Relaxed structures: TiMnPtAl

Films of TiMnPtAl with (110) faces were cut to different thicknesses. Each has the bulk's composition, and bare surfaces. The in-plane lattice was held at the bulk's, and all atoms relaxed.

TiMnPtAl (F-43m), relaxed in r2SCAN+rVV10:
{"group": "F-43m", "cell": {"a": 5.999}, "sites": [["Al", "4b", 0, 0, 0.5], ["Mn", "4c", 0.25, 0.25, 0.25], ["Pt", "4d", 0.25, 0.25, 0.75], ["Ti", "4a", 0, 0, 0]]}

The (110) surface of TiMnPtAl (F-43m), 4.2 Å film, spin-polarized, relaxed in r2SCAN (doubtful):
8
Lattice="6.0145 0 0 0 4.2529 0 0 0 15.1151" pbc="T T F"
Al 0.039 2.126 6.344
Ti 2.905 2.126 6.306
Mn 4.641 0 6.557
Pt 1.436 0 6.657
Pt 4.444 2.126 8.459
Mn 1.634 2.126 8.558
Al 3.047 0 8.771
Ti 5.912 0 8.81

The (110) surface of TiMnPtAl (F-43m), 4.2 Å film, spin-polarized, relaxed in PBEsol (doubtful):
8
Lattice="5.9824 0 0 0 4.2302 0 0 0 15.1151" pbc="T T F"
Al 0.002 2.115 6.337
Ti 2.95 2.115 6.408
Pt 1.424 0 6.613
Mn 4.599 0 6.602
Mn 1.607 2.115 8.513
Pt 4.415 2.115 8.502
Ti 5.941 0 8.707
Al 2.993 0 8.778

The (110) surface of TiMnPtAl (F-43m), 4.2 Å film, spin-polarized, relaxed in r2SCAN+rVV10 (doubtful):
8
Lattice="5.9991 0 0 0 4.242 0 0 0 15.1151" pbc="T T F"
Al 0.042 2.121 6.334
Ti 2.903 2.121 6.3
Mn 4.619 0 6.552
Pt 1.435 0 6.665
Pt 4.435 2.121 8.45
Mn 1.619 2.121 8.563
Al 3.041 0 8.782
Ti 5.902 0 8.815

The (110) surface of TiMnPtAl (F-43m), 6.3 Å film, spin-polarized, relaxed in r2SCAN:
12
Lattice="6.0145 0 0 0 4.2529 0 0 0 17.2302" pbc="T T F"
Mn 4.583 0 6.041
Al 0.077 2.126 6.405
Ti 2.905 2.126 6.534
Pt 1.478 0 6.593
Al 3.011 0 8.615
Ti 5.985 0 8.615
Mn 1.52 2.126 8.615
Pt 4.48 2.126 8.615
Pt 1.478 0 10.637
Ti 2.905 2.126 10.696
Al 0.077 2.126 10.825
Mn 4.583 0 11.19

The (110) surface of TiMnPtAl (F-43m), 6.3 Å film, spin-polarized, relaxed in PBEsol:
12
Lattice="5.9824 0 0 0 4.2302 0 0 0 17.2302" pbc="T T F"
Mn 4.534 0 6.379
Al 0.047 2.115 6.365
Ti 2.912 2.115 6.505
Pt 1.472 0 6.584
Ti 0.001 0 8.615
Al 2.985 0 8.615
Mn 1.528 2.115 8.615
Pt 4.475 2.115 8.615
Pt 1.472 0 10.646
Ti 2.912 2.115 10.725
Mn 4.534 0 10.851
Al 0.047 2.115 10.865

The (110) surface of TiMnPtAl (F-43m), 6.3 Å film, spin-polarized, relaxed in r2SCAN+rVV10:
12
Lattice="5.9991 0 0 0 4.242 0 0 0 17.2302" pbc="T T F"
Mn 4.568 0 6.058
Al 0.077 2.121 6.403
Ti 2.9 2.121 6.532
Pt 1.475 0 6.597
Al 3.003 0 8.615
Ti 5.97 0 8.615
Mn 1.514 2.121 8.615
Pt 4.47 2.121 8.615
Pt 1.475 0 10.633
Ti 2.9 2.121 10.698
Al 0.077 2.121 10.827
Mn 4.568 0 11.173

The (110) surface of TiMnPtAl (F-43m), 8.5 Å film, spin-polarized, relaxed in r2SCAN:
16
Lattice="6.0145 0 0 0 4.2529 0 0 0 19.3454" pbc="T T F"
Mn 4.569 0 6.083
Al 0.089 2.126 6.431
Ti 2.888 2.126 6.507
Pt 1.497 0 6.573
Ti -0.001 0 8.615
Al 3.002 0 8.603
Mn 1.507 2.126 8.606
Pt 4.491 2.126 8.594
Mn 4.514 0 10.739
Ti 3.007 2.126 10.731
Al 6.01 2.126 10.743
Pt 1.484 0 10.752
Ti 5.896 0 12.838
Pt 4.505 2.126 12.773
Al 3.096 0 12.914
Mn 1.562 2.126 13.262

The (110) surface of TiMnPtAl (F-43m), 8.5 Å film, spin-polarized, relaxed in PBEsol:
16
Lattice="5.9824 0 0 0 4.2302 0 0 0 19.3454" pbc="T T F"
Mn 4.521 0 6.383
Al 0.046 2.115 6.368
Ti 2.902 2.115 6.479
Pt 1.474 0 6.58
Ti 0.021 0 8.648
Al 2.986 0 8.617
Mn 1.51 2.115 8.588
Pt 4.487 2.115 8.579
Ti 3.012 2.115 10.697
Al 5.977 2.115 10.728
Pt 1.495 0 10.766
Mn 4.501 0 10.758
Pt 4.465 2.115 12.765
Ti 5.893 0 12.867
Al 3.037 0 12.977
Mn 1.53 2.115 12.963

The (110) surface of TiMnPtAl (F-43m), 8.5 Å film, spin-polarized, relaxed in r2SCAN+rVV10:
16
Lattice="5.9991 0 0 0 4.242 0 0 0 19.3454" pbc="T T F"
Mn 4.555 0 6.112
Al 0.089 2.121 6.429
Ti 2.883 2.121 6.506
Pt 1.493 0 6.58
Ti 0.001 0 8.619
Al 2.994 0 8.607
Mn 1.502 2.121 8.608
Pt 4.481 2.121 8.593
Mn 4.502 0 10.737
Ti 3 2.121 10.726
Al 5.994 2.121 10.739
Pt 1.481 0 10.753
Ti 5.882 0 12.839
Pt 4.493 2.121 12.765
Al 3.088 0 12.917
Mn 1.555 2.121 13.234
